Relaxed structures: MoGa5

In MoGa5, one Ga atom in 30 (10-fold site) was replaced by Zn or Sn. All runs used one cell of 36 atoms, in which the atoms and the lattice relaxed.

MoGa5 (C2/c), relaxed in r2SCAN:
{"group": "C2/c", "cell": {"a": 8.803, "b": 5.089, "c": 8.953, "beta": 109.13}, "sites": [["Ga", "4e", 0, 0.3817, 0.25], ["Ga", "8f", 0.0765, 0.2502, 0.9791], ["Ga", "8f", 0.1838, 0.066, 0.75], ["Mo", "4d", 0.25, 0.25, 0.5]]}

MoGa5 (C2/c), relaxed in PBEsol:
{"group": "C2/c", "cell": {"a": 8.74, "b": 5.052, "c": 8.958, "beta": 108.98}, "sites": [["Ga", "4e", 0, 0.3844, 0.25], ["Ga", "8f", 0.077, 0.2501, 0.9807], ["Ga", "8f", 0.1825, 0.0672, 0.7499], ["Mo", "4d", 0.25, 0.25, 0.5]]}

Zn substituting for Ga (10-fold site) in MoGa5 (C2/c), 1 in 30, relaxed in r2SCAN:
36
Lattice="-7.6043 -4.3923 -0.0169 -7.5989 4.3829 0.0043 2.5259 -1.4811 -8.4793" pbc="T T T"
Mo -5.075 -5.864 -8.494
Mo -7.594 -1.494 -8.483
Ga -7.588 -4.424 -8.319
Ga -5.04 -0.065 -8.298
Ga -10.158 -0.025 -8.289
Ga -5.717 -4.405 -6.375
Ga -8.571 -2.85 -6.39
Ga -3.471 -2.726 -6.367
Ga -11.067 -1.693 -6.373
Ga -0.968 -1.582 -6.357
Ga -8.313 -0.023 -6.359
Zn -3.247 -0.016 -6.363
Ga -6.015 1.575 -6.376
Ga -6.025 -1.617 -6.343
Ga -7.591 -4.393 -4.431
Ga -10.167 -0.006 -4.431
Ga -5.025 0.019 -4.441
Mo -5.067 -2.958 -4.249
Mo -10.121 -2.91 -4.22
Mo -7.6 1.468 -4.246
Ga -12.672 -1.475 -4.076
Ga -7.619 -1.473 -4.086
Ga -2.536 -1.429 -4.089
Ga -6.658 0.121 -2.159
Ga -6.682 -3.06 -2.133
Ga -9.464 -1.453 -2.128
Ga -4.38 -1.482 -2.141
Ga -11.77 0.121 -2.092
Ga -1.596 0.138 -2.115
Ga -9.217 1.32 -2.134
Ga -4.127 1.311 -2.116
Ga -6.922 2.909 -2.108
Ga -7.6 -1.46 -0.183
Ga -2.536 -1.479 -0.174
Ga -5.083 2.868 -0.149
Mo -5.054 -0.033 -0.043

Zn substituting for Ga (10-fold site) in MoGa5 (C2/c), 1 in 30, relaxed in PBEsol:
36
Lattice="-7.5514 -4.3615 -0.0156 -7.5457 4.3517 0.0047 2.5092 -1.4697 -8.4886" pbc="T T T"
Mo -5.039 -5.823 -8.502
Mo -7.546 -1.484 -8.491
Ga -7.537 -4.389 -8.341
Ga -5.002 -0.056 -8.314
Ga -10.085 -0.029 -8.312
Ga -5.692 -4.374 -6.381
Ga -8.503 -2.834 -6.39
Ga -3.441 -2.72 -6.375
Ga -10.987 -1.668 -6.375
Ga -5.977 -1.599 -6.354
Ga -0.953 -1.562 -6.367
Ga -8.264 -0.021 -6.365
Zn -3.23 -0.015 -6.37
Ga -5.968 1.558 -6.38
Ga -7.539 -4.363 -4.42
Ga -10.092 -0.003 -4.421
Ga -4.989 0.012 -4.437
Mo -5.033 -2.933 -4.253
Mo -10.051 -2.893 -4.225
Mo -7.55 1.456 -4.249
Ga -12.585 -1.467 -4.093
Ga -7.561 -1.461 -4.101
Ga -2.517 -1.421 -4.106
Ga -6.619 0.114 -2.158
Ga -6.64 -3.032 -2.134
Ga -4.339 -1.472 -2.142
Ga -9.384 -1.444 -2.13
Ga -11.689 0.11 -2.1
Ga -1.592 0.127 -2.116
Ga -9.156 1.319 -2.13
Ga -4.107 1.311 -2.12
Ga -6.861 2.889 -2.11
Ga -2.519 -1.468 -0.161
Ga -7.546 -1.45 -0.171
Ga -5.042 2.852 -0.136
Mo -5.02 -0.031 -0.041

Sn substituting for Ga (10-fold site) in MoGa5 (C2/c), 1 in 30, relaxed in r2SCAN:
36
Lattice="-7.6879 -4.4428 -0.0025 -7.6935 4.4524 0.0116 2.5694 -1.4976 -8.4794" pbc="T T T"
Ga -5.381 0.102 -8.359
Ga -10.146 0.004 -8.32
Ga -0.038 -0.031 -8.287
Ga -5.817 -4.445 -6.379
Ga -8.62 -2.772 -6.355
Ga -6.032 -1.751 -6.431
Sn -3.397 0.021 -6.393
Ga -3.449 -2.938 -6.341
Ga -0.957 -1.682 -6.313
Ga -11.168 -1.505 -6.341
Ga -8.218 -0.007 -6.344
Ga -6.073 1.76 -6.299
Ga -7.674 -4.441 -4.419
Ga -10.134 -0.047 -4.389
Mo -5.16 -2.963 -4.255
Ga -5.347 -0.077 -4.341
Mo -10.187 -2.892 -4.22
Mo -7.665 1.451 -4.22
Ga -12.778 -1.479 -4.048
Ga -7.694 -1.541 -4.002
Ga -2.563 -1.493 -4.046
Ga -4.488 -1.468 -2.177
Ga -11.804 0.183 -2.181
Ga -9.359 1.327 -2.158
Ga -6.674 -3.189 -2.095
Ga -1.578 0.178 -2.138
Ga -4.193 1.278 -2.149
Ga -7.011 2.951 -2.117
Ga -9.568 -1.518 -2.034
Ga -6.818 0.208 -1.989
Ga -7.618 -1.539 -0.178
Ga -12.787 -1.392 -0.236
Ga -2.6 -1.412 -0.198
Mo -5.034 -0.1 -0.006
Mo -10.275 0.037 0.007
Mo -7.699 4.429 0.009

Sn substituting for Ga (10-fold site) in MoGa5 (C2/c), 1 in 30, relaxed in PBEsol:
36
Lattice="-7.6168 -4.405 -0.0011 -7.6198 4.4102 0.0108 2.5451 -1.4813 -8.5031" pbc="T T T"
Mo -7.622 -1.457 -8.495
Ga -10.078 -0.005 -8.364
Ga -5.262 0.063 -8.4
Ga -0.027 -0.016 -8.327
Ga -5.78 -4.412 -6.388
Ga -3.423 -2.919 -6.373
Ga -8.529 -2.76 -6.367
Ga -5.985 -1.698 -6.416
Ga -0.926 -1.656 -6.352
Ga -11.057 -1.496 -6.36
Ga -8.197 -0.006 -6.365
Sn -3.345 0.007 -6.392
Ga -6.009 1.697 -6.34
Ga -7.612 -4.41 -4.414
Ga -10.073 -0.03 -4.383
Mo -5.091 -2.939 -4.263
Ga -5.251 -0.047 -4.335
Mo -10.106 -2.877 -4.228
Mo -7.599 1.447 -4.235
Ga -12.666 -1.468 -4.078
Ga -2.533 -1.493 -4.066
Ga -7.621 -1.512 -4.044
Ga -4.421 -1.46 -2.169
Ga -11.718 0.161 -2.167
Ga -6.642 -3.127 -2.113
Ga -9.465 -1.49 -2.06
Ga -1.583 0.161 -2.133
Ga -9.262 1.326 -2.148
Ga -4.153 1.294 -2.14
Ga -6.931 2.932 -2.127
Ga -6.743 0.172 -2.031
Ga -7.571 -1.508 -0.155
Ga -12.676 -1.401 -0.213
Ga -2.566 -1.419 -0.18
Mo -5.011 -0.077 -0.01
Mo -7.615 4.394 0.009
